Relaxed structures: Y2CSe

In Y2CSe, one C atom in 8 was replaced by N, Si or As. All runs used one cell of 32 atoms, in which the atoms and the lattice relaxed.

Y2CSe (P63/mmc), relaxed in PBEsol:
{"group": "P6_3/mmc", "cell": {"a": 3.72, "c": 13.126}, "sites": [["C", "2a", 0, 0, 0], ["Se", "2c", "1/3", "2/3", 0.25], ["Y", "4f", "1/3", "2/3", 0.6007]]}

Y2CSe (P63/mmc), relaxed in r2SCAN+D3(BJ):
{"group": "P6_3/mmc", "cell": {"a": 3.749, "c": 13.197}, "sites": [["C", "2a", 0, 0, 0], ["Se", "2c", "1/3", "2/3", 0.25], ["Y", "4f", "1/3", "2/3", 0.6004]]}

Y2CSe (P63/mmc), relaxed in HSE06:
{"group": "P6_3/mmc", "cell": {"a": 3.755, "c": 13.226}, "sites": [["C", "2a", 0, 0, 0], ["Se", "2c", "1/3", "2/3", 0.25], ["Y", "4f", "1/3", "2/3", 0.6]]}

Y2CSe (P63/mmc), relaxed in HISS:
{"group": "P6_3/mmc", "cell": {"a": 3.752, "c": 13.21}, "sites": [["C", "2a", 0, 0, 0], ["Se", "2c", "1/3", "2/3", 0.25], ["Y", "4f", "1/3", "2/3", 0.5999]]}

N substituting for C in Y2CSe (P63/mmc), 1 in 8, relaxed in r2SCAN:
{"group": "P-3m1", "cell": {"a": 7.504, "c": 13.218}, "sites": [["C", "1b", 0, 0, 0.5], ["C", "3e", 0, 0.5, 0], ["C", "3f", 0, 0.5, 0.5], ["N", "1a", 0, 0, 0], ["Se", "2d", "1/3", "2/3", 0.752], ["Se", "6i", 0.166, 0.3319, 0.2485], ["Y", "2d", "1/3", "2/3", 0.1018], ["Y", "2d", "1/3", "2/3", 0.3996], ["Y", "6i", 0.1666, 0.3333, 0.6002], ["Y", "6i", 0.1673, 0.3346, 0.9001]]}

N substituting for C in Y2CSe (P63/mmc), 1 in 8, relaxed in PBEsol:
{"group": "P-3m1", "cell": {"a": 7.416, "c": 13.094}, "sites": [["C", "1b", 0, 0, 0.5], ["C", "3e", 0, 0.5, 0], ["C", "3f", 0, 0.5, 0.5], ["N", "1a", 0, 0, 0], ["Se", "2d", "1/3", "2/3", 0.7519], ["Se", "6i", 0.166, 0.3321, 0.2487], ["Y", "2d", "1/3", "2/3", 0.1021], ["Y", "2d", "1/3", "2/3", 0.3993], ["Y", "6i", 0.1667, 0.3333, 0.6005], ["Y", "6i", 0.167, 0.334, 0.8998]]}

N substituting for C in Y2CSe (P63/mmc), 1 in 8, relaxed in r2SCAN+D3(BJ):
{"group": "P-3m1", "cell": {"a": 7.469, "c": 13.165}, "sites": [["C", "1b", 0, 0, 0.5], ["C", "3e", 0, 0.5, 0], ["C", "3f", 0, 0.5, 0.5], ["N", "1a", 0, 0, 0], ["Se", "2d", "1/3", "2/3", 0.7521], ["Se", "6i", 0.166, 0.3319, 0.2485], ["Y", "2d", "1/3", "2/3", 0.1019], ["Y", "2d", "1/3", "2/3", 0.3995], ["Y", "6i", 0.1666, 0.3333, 0.6003], ["Y", "6i", 0.1672, 0.3345, 0.8999]]}

N substituting for C in Y2CSe (P63/mmc), 1 in 8, relaxed in HSE06:
{"group": "P-3m1", "cell": {"a": 7.48, "c": 13.186}, "sites": [["C", "1b", 0, 0, 0.5], ["C", "3e", 0, 0.5, 0], ["C", "3f", 0, 0.5, 0.5], ["N", "1a", 0, 0, 0], ["Se", "2d", "1/3", "2/3", 0.7522], ["Se", "6i", 0.1656, 0.3312, 0.2486], ["Y", "2d", "1/3", "2/3", 0.1019], ["Y", "2d", "1/3", "2/3", 0.3996], ["Y", "6i", 0.1666, 0.3331, 0.6], ["Y", "6i", 0.1672, 0.3344, 0.9004]]}

Si substituting for C in Y2CSe (P63/mmc), 1 in 8, relaxed in r2SCAN:
{"group": "P-3m1", "cell": {"a": 7.625, "c": 13.315}, "sites": [["C", "1b", 0, 0, 0.5], ["C", "3e", 0, 0.5, 0], ["C", "3f", 0, 0.5, 0.5], ["Se", "2d", "1/3", "2/3", 0.7437], ["Se", "6i", 0.1669, 0.3338, 0.2514], ["Si", "1a", 0, 0, 0], ["Y", "2d", "1/3", "2/3", 0.1004], ["Y", "2d", "1/3", "2/3", 0.4], ["Y", "6i", 0.1658, 0.3317, 0.599], ["Y", "6i", 0.176, 0.3521, 0.8939]]}

Si substituting for C in Y2CSe (P63/mmc), 1 in 8, relaxed in PBEsol:
{"group": "P-3m1", "cell": {"a": 7.525, "c": 13.184}, "sites": [["C", "1b", 0, 0, 0.5], ["C", "3e", 0, 0.5, 0], ["C", "3f", 0, 0.5, 0.5], ["Se", "2d", "1/3", "2/3", 0.7433], ["Se", "6i", 0.1667, 0.3334, 0.2511], ["Si", "1a", 0, 0, 0], ["Y", "2d", "1/3", "2/3", 0.1003], ["Y", "2d", "1/3", "2/3", 0.3997], ["Y", "6i", 0.1657, 0.3315, 0.5993], ["Y", "6i", 0.1764, 0.3528, 0.8927]]}

Si substituting for C in Y2CSe (P63/mmc), 1 in 8, relaxed in r2SCAN+D3(BJ):
{"group": "P-3m1", "cell": {"a": 7.589, "c": 13.258}, "sites": [["C", "1b", 0, 0, 0.5], ["C", "3e", 0, 0.5, 0], ["C", "3f", 0, 0.5, 0.5], ["Se", "2d", "1/3", "2/3", 0.7435], ["Se", "6i", 0.1669, 0.3337, 0.2513], ["Si", "1a", 0, 0, 0], ["Y", "2d", "1/3", "2/3", 0.1005], ["Y", "2d", "1/3", "2/3", 0.3999], ["Y", "6i", 0.1658, 0.3316, 0.5991], ["Y", "6i", 0.176, 0.3521, 0.8937]]}

Si substituting for C in Y2CSe (P63/mmc), 1 in 8, relaxed in HSE06:
{"group": "P-3m1", "cell": {"a": 7.616, "c": 13.283}, "sites": [["C", "1b", 0, 0, 0.5], ["C", "3e", 0, 0.5, 0], ["C", "3f", 0, 0.5, 0.5], ["Se", "2d", "1/3", "2/3", 0.7439], ["Se", "6i", 0.1667, 0.3334, 0.2514], ["Si", "1a", 0, 0, 0], ["Y", "2d", "1/3", "2/3", 0.1008], ["Y", "2d", "1/3", "2/3", 0.4003], ["Y", "6i", 0.1658, 0.3317, 0.5987], ["Y", "6i", 0.176, 0.3519, 0.895]]}

Si substituting for C in Y2CSe (P63/mmc), 1 in 8, relaxed in HISS:
{"group": "P-3m1", "cell": {"a": 7.611, "c": 13.268}, "sites": [["C", "1b", 0, 0, 0.5], ["C", "3e", 0, 0.5, 0], ["C", "3f", 0, 0.5, 0.5], ["Se", "2d", "1/3", "2/3", 0.744], ["Se", "6i", 0.1668, 0.3335, 0.2515], ["Si", "1a", 0, 0, 0], ["Y", "2d", "1/3", "2/3", 0.1007], ["Y", "2d", "1/3", "2/3", 0.4004], ["Y", "6i", 0.1659, 0.3317, 0.5986], ["Y", "6i", 0.176, 0.3519, 0.8952]]}

As substituting for C in Y2CSe (P63/mmc), 1 in 8, relaxed in r2SCAN:
{"group": "P-3m1", "cell": {"a": 7.62, "c": 13.285}, "sites": [["As", "1a", 0, 0, 0], ["C", "1b", 0, 0, 0.5], ["C", "3e", 0, 0.5, 0], ["C", "3f", 0, 0.5, 0.5], ["Se", "2d", "1/3", "2/3", 0.7437], ["Se", "6i", 0.1664, 0.3329, 0.2501], ["Y", "2d", "1/3", "2/3", 0.1016], ["Y", "2d", "1/3", "2/3", 0.3999], ["Y", "6i", 0.1658, 0.3315, 0.5988], ["Y", "6i", 0.1778, 0.3556, 0.8939]]}

As substituting for C in Y2CSe (P63/mmc), 1 in 8, relaxed in PBEsol:
{"group": "P-3m1", "cell": {"a": 7.529, "c": 13.153}, "sites": [["As", "1a", 0, 0, 0], ["C", "1b", 0, 0, 0.5], ["C", "3e", 0, 0.5, 0], ["C", "3f", 0, 0.5, 0.5], ["Se", "2d", "1/3", "2/3", 0.7431], ["Se", "6i", 0.1663, 0.3326, 0.25], ["Y", "2d", "1/3", "2/3", 0.1018], ["Y", "2d", "1/3", "2/3", 0.3996], ["Y", "6i", 0.1657, 0.3314, 0.5991], ["Y", "6i", 0.1777, 0.3553, 0.8933]]}

As substituting for C in Y2CSe (P63/mmc), 1 in 8, relaxed in r2SCAN+D3(BJ):
{"group": "P-3m1", "cell": {"a": 7.585, "c": 13.227}, "sites": [["As", "1a", 0, 0, 0], ["C", "1b", 0, 0, 0.5], ["C", "3e", 0, 0.5, 0], ["C", "3f", 0, 0.5, 0.5], ["Se", "2d", "1/3", "2/3", 0.7434], ["Se", "6i", 0.1664, 0.3328, 0.2501], ["Y", "2d", "1/3", "2/3", 0.1017], ["Y", "2d", "1/3", "2/3", 0.3997], ["Y", "6i", 0.1657, 0.3315, 0.5989], ["Y", "6i", 0.1778, 0.3555, 0.8937]]}
